Relaxed structures: Mn2PBr

A uniaxial stress strained Mn2PBr along [100]. Positive strain is tensile. Indices refer to the conventional cell of the ordered crystal (Cm). The atoms and the rest of the lattice relaxed, so that the only stress is the imposed one.

Mn2PBr (Cm), -2% uniaxial strain along [100], spin-polarized, relaxed in PBE (GPAW):
{"group": "Cm", "cell": {"a": 6.657, "b": 3.653, "c": 6.504, "beta": 94.38}, "sites": [["Br", "2a", 0.2175, 0, 0.591], ["Mn", "2a", 0.2023, 0, 0.2032], ["Mn", "2a", 0.3177, 0.5, 0.8906], ["P", "2a", 0.0124, 0.5, 0.0652]]}

Mn2PBr (Cm), -1% uniaxial strain along [100], spin-polarized, relaxed in PBE (GPAW):
{"group": "Cm", "cell": {"a": 6.726, "b": 3.64, "c": 6.497, "beta": 94.58}, "sites": [["Br", "2a", 0.2194, 0, 0.5907], ["Mn", "2a", 0.2035, 0, 0.2023], ["Mn", "2a", 0.3152, 0.5, 0.8916], ["P", "2a", 0.0119, 0.5, 0.0655]]}

Mn2PBr (Cm), +1% uniaxial strain along [100], spin-polarized, relaxed in PBE (GPAW):
{"group": "Pm", "cell": {"a": 6.475, "b": 3.614, "c": 6.862, "beta": 94.68}, "sites": [["Br", "1a", 0.4097, 0, 0.7783], ["Br", "1b", 0.4098, 0.5, 0.2783], ["Mn", "1a", 0.1066, 0, 0.1882], ["Mn", "1a", 0.7996, 0, 0.7946], ["Mn", "1b", 0.1065, 0.5, 0.6883], ["Mn", "1b", 0.7997, 0.5, 0.2947], ["P", "1a", 0.934, 0, 0.4888], ["P", "1b", 0.9339, 0.5, 0.9889]]}

Mn2PBr (Cm), +2% uniaxial strain along [100], spin-polarized, relaxed in PBE (GPAW):
{"group": "Pm", "cell": {"a": 6.466, "b": 3.6, "c": 6.93, "beta": 94.72}, "sites": [["Br", "1a", 0.4099, 0, 0.7773], ["Br", "1b", 0.41, 0.5, 0.2772], ["Mn", "1a", 0.1058, 0, 0.1898], ["Mn", "1a", 0.8004, 0, 0.7938], ["Mn", "1b", 0.1057, 0.5, 0.6898], ["Mn", "1b", 0.8006, 0.5, 0.2938], ["P", "1a", 0.9338, 0, 0.4892], ["P", "1b", 0.9337, 0.5, 0.9892]]}

Mn2PBr (Cm), +2% uniaxial strain along [100], other dimensions held, spin-polarized, relaxed in PBE (GPAW):
{"group": "Cm", "cell": {"a": 6.93, "b": 3.626, "c": 6.488, "beta": 94.78}, "sites": [["Br", "2a", 0.2238, 0, 0.59], ["Mn", "2a", 0.2056, 0, 0.1994], ["Mn", "2a", 0.31, 0.5, 0.8944], ["P", "2a", 0.0106, 0.5, 0.0662]]}
